Relaxed structures: B5N3PAs

In B5N3PAs, one P atom in 5 was replaced by Si or Se. All runs used one cell of 50 atoms, in which the atoms and the lattice relaxed.

Si substituting for P in B5N3PAs (Imm2), 1 in 5, relaxed in r2SCAN:
50
Lattice="2.868 -5.692 0 -5.7357 -2.8459 0 1.4339 4.269 -10.1991" pbc="T T T"
B -1.434 -4.269 -9.661
B -1.438 -1.411 -9.671
B 1.436 -1.423 -9.678
B -1.436 1.423 -9.678
B 1.438 1.411 -9.671
N -1.429 -2.842 -8.823
N 1.434 -2.846 -8.833
N -1.441 0.002 -8.826
N 1.441 -0.002 -8.826
N 1.429 2.842 -8.823
B -2.868 -2.848 -7.966
B -0.001 -2.844 -7.971
B 2.869 -2.848 -7.971
B -2.868 0.002 -7.966
B 0 0 -7.969
N 0.002 -4.271 -7.126
N -2.868 -1.423 -7.12
N 0.001 -1.425 -7.127
N 2.866 -1.421 -7.126
N -0.001 1.425 -7.127
B -1.434 -4.269 -6.268
B -1.429 -1.424 -6.263
B 1.429 -1.419 -6.263
B -1.429 1.419 -6.263
B 1.429 1.424 -6.263
N -1.443 -5.684 -5.43
N -1.425 -2.854 -5.43
N 1.434 -2.846 -5.409
N -1.424 0.009 -5.429
N 1.424 -0.009 -5.429
B -2.867 -2.842 -4.585
B -2.869 -0.003 -4.585
B 0 0 -4.554
B -0.006 -2.848 -4.548
B 2.874 -2.844 -4.548
P -0.008 -4.292 -3.319
P 2.876 -4.268 -3.301
P -2.86 -4.245 -3.319
Si -2.868 -1.423 -3.266
P -0.008 -1.424 -3.301
B 1.422 -4.274 -2.157
B 1.446 -1.418 -2.157
B -1.477 -7.116 -2.085
B -1.434 -4.269 -2.147
B -1.39 -1.422 -2.085
As -1.444 -5.685 -0.817
As 1.444 -5.684 -0.816
As -4.312 -2.854 -0.816
As -1.424 -2.853 -0.817
As 1.434 -2.846 -0.84

Si substituting for P in B5N3PAs (Imm2), 1 in 5, relaxed in PBEsol:
50
Lattice="2.8545 -5.6666 0 -5.7081 -2.8328 0 1.4268 4.2497 -10.1987" pbc="T T T"
B -1.432 -1.405 -9.653
B 1.429 -1.416 -9.659
B -1.429 1.416 -9.659
B 1.432 1.405 -9.653
B -1.427 -4.25 -9.642
N -1.422 -2.829 -8.817
N 1.427 -2.833 -8.826
N -1.435 0.002 -8.819
N 1.435 -0.002 -8.819
N 1.422 2.829 -8.817
B -2.853 -2.834 -7.963
B 0 -2.831 -7.968
B 2.855 -2.835 -7.968
B -2.855 0.002 -7.963
B 0 0 -7.966
N 0.002 -4.251 -7.125
N -2.854 -1.416 -7.119
N 0.002 -1.418 -7.126
N 2.852 -1.415 -7.125
N -0.002 1.418 -7.126
B -1.427 -4.25 -6.271
B -1.422 -1.418 -6.265
B 1.423 -1.414 -6.266
B -1.423 1.414 -6.266
B 1.422 1.418 -6.265
N -1.436 -5.66 -5.436
N -1.418 -2.84 -5.436
N 1.427 -2.833 -5.414
N -1.418 0.008 -5.434
N 1.418 -0.008 -5.434
B -2.852 -2.828 -4.603
B -0.006 -2.835 -4.564
B 2.861 -2.832 -4.564
B -2.856 -0.004 -4.603
B 0 0 -4.57
P -0.009 -4.276 -3.33
P -2.845 -4.223 -3.33
P 2.863 -4.249 -3.31
Si -2.854 -1.416 -3.269
P -0.009 -1.417 -3.31
B 1.414 -4.256 -2.162
B -1.427 -4.25 -2.151
B 1.44 -1.41 -2.162
B -1.474 -7.084 -2.083
B -1.379 -1.416 -2.083
As -1.437 -5.657 -0.809
As 1.437 -5.656 -0.809
As -4.291 -2.843 -0.809
As -1.417 -2.842 -0.809
As 1.427 -2.833 -0.836

Si substituting for P in B5N3PAs (Imm2), 1 in 5, relaxed in HSE06:
50
Lattice="2.853 -5.6649 0 -5.7055 -2.8322 0 1.4263 4.2485 -10.18" pbc="T T T"
B -1.426 -4.249 -9.63
B -1.431 -1.404 -9.64
B 1.428 -1.416 -9.647
B -1.428 1.416 -9.647
B 1.431 1.404 -9.64
N -1.422 -2.828 -8.803
N 1.426 -2.832 -8.813
N -1.434 0.002 -8.806
N 1.434 -0.002 -8.806
N 1.422 2.828 -8.803
B 0 -2.831 -7.954
B 2.853 -2.834 -7.954
B 0 0 -7.953
B -2.852 -2.834 -7.95
B -2.853 0.002 -7.95
N 0.002 -4.25 -7.113
N -2.853 -1.416 -7.107
N 0.001 -1.418 -7.114
N 2.851 -1.415 -7.113
N -0.001 1.418 -7.114
B -1.426 -4.249 -6.259
B -1.422 -1.417 -6.254
B 1.422 -1.413 -6.254
B -1.422 1.413 -6.254
B 1.422 1.417 -6.254
N -1.435 -5.657 -5.423
N -1.417 -2.84 -5.423
N 1.426 -2.832 -5.402
N -1.417 0.008 -5.421
N 1.417 -0.008 -5.421
B -2.851 -2.828 -4.59
B -0.006 -2.834 -4.552
B 2.859 -2.831 -4.552
B -2.854 -0.004 -4.59
B 0 0 -4.557
P -0.008 -4.273 -3.318
P -2.844 -4.224 -3.318
P 2.861 -4.248 -3.299
Si -2.853 -1.416 -3.261
P -0.008 -1.417 -3.299
B 1.414 -4.255 -2.154
B 1.439 -1.41 -2.154
B -1.473 -7.082 -2.08
B -1.426 -4.249 -2.143
B -1.38 -1.415 -2.08
As -1.436 -5.657 -0.811
As 1.437 -5.656 -0.811
As -4.289 -2.841 -0.811
As -1.417 -2.84 -0.811
As 1.426 -2.832 -0.836

Se substituting for P in B5N3PAs (Imm2), 1 in 5, relaxed in r2SCAN:
50
Lattice="2.8723 -5.7359 0 -5.747 -2.8692 0 1.4374 4.3025 -10.1788" pbc="T T T"
B -1.443 -1.43 -9.656
B 1.436 -1.439 -9.652
B -1.436 1.439 -9.652
B 1.443 1.43 -9.656
B -1.437 -4.303 -9.648
N -1.435 -2.867 -8.808
N 1.436 -2.868 -8.808
N -1.439 0.002 -8.806
N 1.439 -0.002 -8.806
N 1.435 2.867 -8.808
B -2.874 -2.87 -7.965
B -0.003 -2.867 -7.963
B 2.876 -2.869 -7.963
B -2.873 0.001 -7.965
B 0 0 -7.958
N -0.003 -4.298 -7.111
N -2.874 -1.435 -7.112
N -0.002 -1.433 -7.105
N 2.875 -1.438 -7.111
N 0.002 1.433 -7.105
B -1.437 -4.303 -6.267
B -1.442 -1.433 -6.261
B 1.435 -1.444 -6.258
B -1.435 1.444 -6.258
B 1.442 1.433 -6.261
N -1.425 -5.738 -5.413
N -1.449 -2.867 -5.413
N 1.436 -2.868 -5.412
N -1.447 0.002 -5.41
N 1.447 -0.002 -5.41
B -2.874 -2.94 -4.592
B -2.873 0.07 -4.592
B 0.001 -2.863 -4.534
B 2.871 -2.872 -4.534
B 0 0 -4.526
P -2.872 -4.321 -3.303
P -0.003 -4.284 -3.303
P 2.852 -4.304 -3.306
Se -2.874 -1.435 -3.287
P 0.02 -1.432 -3.306
B -1.512 -7.171 -2.076
B -1.437 -4.303 -2.141
B 1.426 -4.305 -2.134
B -1.362 -1.434 -2.076
B 1.446 -1.431 -2.134
As -1.442 -5.721 -0.809
As 1.437 -5.721 -0.805
As -4.312 -2.884 -0.805
As -1.433 -2.884 -0.809
As 1.436 -2.868 -0.824

Se substituting for P in B5N3PAs (Imm2), 1 in 5, relaxed in PBEsol:
50
Lattice="2.8625 -5.718 0 -5.7248 -2.8589 0 1.4311 4.2884 -10.1539" pbc="T T T"
B -1.431 -4.288 -9.607
B -1.437 -1.425 -9.613
B 1.431 -1.435 -9.61
B -1.431 1.435 -9.61
B 1.437 1.425 -9.613
N -1.429 -2.858 -8.782
N 1.431 -2.859 -8.781
N -1.433 0.002 -8.78
N 1.433 -0.002 -8.78
N 1.429 2.857 -8.782
B -2.863 -2.86 -7.94
B -0.002 -2.858 -7.939
B 2.865 -2.86 -7.939
B -2.862 0.001 -7.94
B 0 0 -7.936
N -0.002 -4.285 -7.093
N -2.862 -1.429 -7.093
N -0.002 -1.429 -7.088
N 2.864 -1.433 -7.093
N 0.002 1.429 -7.088
B -1.431 -4.288 -6.252
B -1.435 -1.428 -6.247
B 1.431 -1.438 -6.244
B -1.431 1.438 -6.244
B 1.435 1.428 -6.247
N -1.422 -5.72 -5.402
N -1.44 -2.857 -5.402
N 1.431 -2.859 -5.402
N -1.439 0.001 -5.4
N 1.439 -0.001 -5.4
B -2.863 -2.932 -4.594
B -2.862 0.073 -4.594
B 0.001 -2.854 -4.543
B 2.861 -2.864 -4.543
B 0 0 -4.536
P -2.86 -4.309 -3.304
P -0.002 -4.268 -3.304
P 2.842 -4.291 -3.309
Se -2.862 -1.429 -3.29
P 0.021 -1.427 -3.309
B -1.505 -7.148 -2.076
B -1.431 -4.288 -2.137
B 1.422 -4.29 -2.129
B -1.358 -1.429 -2.076
B 1.441 -1.428 -2.129
As -1.435 -5.702 -0.8
As 1.433 -5.703 -0.797
As -4.295 -2.874 -0.797
As -1.427 -2.874 -0.8
As 1.431 -2.859 -0.814

Se substituting for P in B5N3PAs (Imm2), 1 in 5, relaxed in HSE06:
50
Lattice="2.8568 -5.7064 0 -5.7185 -2.8557 0 1.4309 4.2811 -10.1533" pbc="T T T"
B -1.431 -4.281 -9.611
B -1.435 -1.423 -9.619
B 1.429 -1.431 -9.616
B -1.429 1.431 -9.616
B 1.435 1.423 -9.619
N -1.428 -2.853 -8.782
N 1.428 -2.853 -8.782
N -1.432 0.002 -8.781
N 1.432 -0.002 -8.781
N 1.428 2.853 -8.782
B -2.86 -2.856 -7.942
B -0.003 -2.852 -7.94
B 2.86 -2.854 -7.94
B -2.859 0 -7.942
B 0 0 -7.937
N -0.003 -4.277 -7.092
N -2.859 -1.428 -7.093
N -0.002 -1.426 -7.088
N 2.86 -1.43 -7.092
N 0.002 1.426 -7.088
B -1.431 -4.281 -6.252
B -1.434 -1.426 -6.248
B 1.427 -1.436 -6.245
B -1.427 1.436 -6.245
B 1.434 1.426 -6.248
N -1.421 -5.709 -5.402
N -1.441 -2.853 -5.402
N 1.428 -2.853 -5.401
N -1.438 0.001 -5.399
N 1.438 -0.001 -5.399
B -2.86 -2.922 -4.588
B -2.858 0.066 -4.588
B 2.856 -2.857 -4.536
B 0 -2.849 -4.536
B 0 0 -4.529
P -2.857 -4.3 -3.299
P -0.004 -4.262 -3.299
P 2.837 -4.281 -3.303
Se -2.859 -1.428 -3.281
P 0.02 -1.425 -3.303
B -1.504 -7.136 -2.075
B -1.431 -4.281 -2.135
B 1.418 -4.283 -2.129
B -1.358 -1.426 -2.075
B 1.439 -1.424 -2.129
As -1.435 -5.693 -0.803
As 1.43 -5.692 -0.8
As -4.291 -2.87 -0.8
As -1.426 -2.87 -0.803
As 1.428 -2.853 -0.819
